Relaxed structures: MgLaYO4

Hydrostatic pressure was applied to MgLaYO4. The atoms and the lattice relaxed at each pressure.

MgLaYO4 (I4mm), unstable to distortion according to a learned potential, relaxed in WC (Quantum ESPRESSO):
{"group": "I4mm", "cell": {"a": 3.82, "c": 12.117}, "sites": [["La", "2a", 0, 0, 0.6403], ["Mg", "2a", 0, 0, 0.9958], ["O", "2a", 0, 0, 0.1848], ["O", "2a", 0, 0, 0.8242], ["O", "4b", 0, 0.5, 0.4937], ["Y", "2a", 0, 0, 0.3675]]}

MgLaYO4 (I4mm), unstable to distortion according to a learned potential, relaxed in MS2 (VASP):
{"group": "I4mm", "cell": {"a": 3.827, "c": 12.111}, "sites": [["La", "2a", 0, 0, 0.6405], ["Mg", "2a", 0, 0, 0.9959], ["O", "2a", 0, 0, 0.1844], ["O", "2a", 0, 0, 0.8242], ["O", "4b", 0, 0.5, 0.4939], ["Y", "2a", 0, 0, 0.3673]]}

MgLaYO4 (I4mm), unstable to distortion according to a learned potential, relaxed in LDA (CP2K):
{"group": "I4mm", "cell": {"a": 3.787, "c": 12.045}, "sites": [["La", "2a", 0, 0, 0.6402], ["Mg", "2a", 0, 0, 0.9956], ["O", "2a", 0, 0, 0.1847], ["O", "2a", 0, 0, 0.8251], ["O", "4b", 0, 0.5, 0.4935], ["Y", "2a", 0, 0, 0.3675]]}

MgLaYO4 (I4mm), at 2 GPa, relaxed in r2SCAN (VASP):
{"group": "I4mm", "cell": {"a": 3.811, "c": 12.132}, "sites": [["La", "2a", 0, 0, 0.6406], ["Mg", "2a", 0, 0, 0.9953], ["O", "2a", 0, 0, 0.1843], ["O", "2a", 0, 0, 0.8247], ["O", "4b", 0, 0.5, 0.4938], ["Y", "2a", 0, 0, 0.3675]]}

MgLaYO4 (I4mm), at 2 GPa, relaxed in PBEsol (VASP):
{"group": "I4mm", "cell": {"a": 3.8, "c": 12.033}, "sites": [["La", "2a", 0, 0, 0.6402], ["Mg", "2a", 0, 0, 0.9966], ["O", "2a", 0, 0, 0.1842], ["O", "2a", 0, 0, 0.8242], ["O", "4b", 0, 0.5, 0.4937], ["Y", "2a", 0, 0, 0.3674]]}

MgLaYO4 (I4mm), at 2 GPa, relaxed in WC (Quantum ESPRESSO):
{"group": "I4mm", "cell": {"a": 3.802, "c": 12.077}, "sites": [["La", "2a", 0, 0, 0.6402], ["Mg", "2a", 0, 0, 0.9962], ["O", "2a", 0, 0, 0.1844], ["O", "2a", 0, 0, 0.8245], ["O", "4b", 0, 0.5, 0.4937], ["Y", "2a", 0, 0, 0.3674]]}

MgLaYO4 (I4mm), at 2 GPa, relaxed in MS2 (VASP):
{"group": "I4mm", "cell": {"a": 3.808, "c": 12.071}, "sites": [["La", "2a", 0, 0, 0.6403], ["Mg", "2a", 0, 0, 0.9962], ["O", "2a", 0, 0, 0.184], ["O", "2a", 0, 0, 0.8244], ["O", "4b", 0, 0.5, 0.4939], ["Y", "2a", 0, 0, 0.3672]]}

MgLaYO4 (I4mm), at 2 GPa, relaxed in LDA (CP2K):
{"group": "I4mm", "cell": {"a": 3.771, "c": 12.004}, "sites": [["La", "2a", 0, 0, 0.6401], ["Mg", "2a", 0, 0, 0.9961], ["O", "2a", 0, 0, 0.1842], ["O", "2a", 0, 0, 0.8253], ["O", "4b", 0, 0.5, 0.4935], ["Y", "2a", 0, 0, 0.3674]]}

MgLaYO4 (I4mm), at 4 GPa, relaxed in r2SCAN (VASP):
{"group": "I4mm", "cell": {"a": 3.794, "c": 12.093}, "sites": [["La", "2a", 0, 0, 0.6405], ["Mg", "2a", 0, 0, 0.9957], ["O", "2a", 0, 0, 0.1839], ["O", "2a", 0, 0, 0.8249], ["O", "4b", 0, 0.5, 0.4938], ["Y", "2a", 0, 0, 0.3674]]}

MgLaYO4 (I4mm), at 4 GPa, relaxed in PBEsol (VASP):
{"group": "I4mm", "cell": {"a": 3.783, "c": 11.995}, "sites": [["La", "2a", 0, 0, 0.6401], ["Mg", "2a", 0, 0, 0.9969], ["O", "2a", 0, 0, 0.1838], ["O", "2a", 0, 0, 0.8245], ["O", "4b", 0, 0.5, 0.4937], ["Y", "2a", 0, 0, 0.3673]]}

MgLaYO4 (I4mm), at 4 GPa, relaxed in WC (Quantum ESPRESSO):
{"group": "I4mm", "cell": {"a": 3.784, "c": 12.039}, "sites": [["La", "2a", 0, 0, 0.6401], ["Mg", "2a", 0, 0, 0.9965], ["O", "2a", 0, 0, 0.1839], ["O", "2a", 0, 0, 0.8247], ["O", "4b", 0, 0.5, 0.4937], ["Y", "2a", 0, 0, 0.3673]]}

MgLaYO4 (I4mm), at 4 GPa, relaxed in MS2 (VASP):
{"group": "I4mm", "cell": {"a": 3.792, "c": 12.032}, "sites": [["La", "2a", 0, 0, 0.6402], ["Mg", "2a", 0, 0, 0.9966], ["O", "2a", 0, 0, 0.1836], ["O", "2a", 0, 0, 0.8246], ["O", "4b", 0, 0.5, 0.494], ["Y", "2a", 0, 0, 0.3671]]}

MgLaYO4 (I4mm), at 4 GPa, relaxed in LDA (CP2K):
{"group": "I4mm", "cell": {"a": 3.755, "c": 11.966}, "sites": [["La", "2a", 0, 0, 0.64], ["Mg", "2a", 0, 0, 0.9965], ["O", "2a", 0, 0, 0.1838], ["O", "2a", 0, 0, 0.8255], ["O", "4b", 0, 0.5, 0.4935], ["Y", "2a", 0, 0, 0.3673]]}

MgLaYO4 (I4mm), at 6 GPa, relaxed in r2SCAN (VASP):
{"group": "I4mm", "cell": {"a": 3.778, "c": 12.056}, "sites": [["La", "2a", 0, 0, 0.6404], ["Mg", "2a", 0, 0, 0.996], ["O", "2a", 0, 0, 0.1835], ["O", "2a", 0, 0, 0.8251], ["O", "4b", 0, 0.5, 0.4938], ["Y", "2a", 0, 0, 0.3674]]}

MgLaYO4 (I4mm), at 6 GPa, relaxed in PBEsol (VASP):
{"group": "I4mm", "cell": {"a": 3.767, "c": 11.959}, "sites": [["La", "2a", 0, 0, 0.64], ["Mg", "2a", 0, 0, 0.9972], ["O", "2a", 0, 0, 0.1834], ["O", "2a", 0, 0, 0.8247], ["O", "4b", 0, 0.5, 0.4937], ["Y", "2a", 0, 0, 0.3673]]}

MgLaYO4 (I4mm), at 6 GPa, relaxed in WC (Quantum ESPRESSO):
{"group": "I4mm", "cell": {"a": 3.768, "c": 12.003}, "sites": [["La", "2a", 0, 0, 0.64], ["Mg", "2a", 0, 0, 0.9968], ["O", "2a", 0, 0, 0.1836], ["O", "2a", 0, 0, 0.8249], ["O", "4b", 0, 0.5, 0.4937], ["Y", "2a", 0, 0, 0.3672]]}

MgLaYO4 (I4mm), at 6 GPa, relaxed in MS2 (VASP):
{"group": "I4mm", "cell": {"a": 3.776, "c": 11.995}, "sites": [["La", "2a", 0, 0, 0.6401], ["Mg", "2a", 0, 0, 0.9969], ["O", "2a", 0, 0, 0.1832], ["O", "2a", 0, 0, 0.8249], ["O", "4b", 0, 0.5, 0.494], ["Y", "2a", 0, 0, 0.367]]}

MgLaYO4 (I4mm), at 6 GPa, relaxed in LDA (CP2K):
{"group": "I4mm", "cell": {"a": 3.74, "c": 11.931}, "sites": [["La", "2a", 0, 0, 0.6399], ["Mg", "2a", 0, 0, 0.9968], ["O", "2a", 0, 0, 0.1835], ["O", "2a", 0, 0, 0.8257], ["O", "4b", 0, 0.5, 0.4934], ["Y", "2a", 0, 0, 0.3672]]}
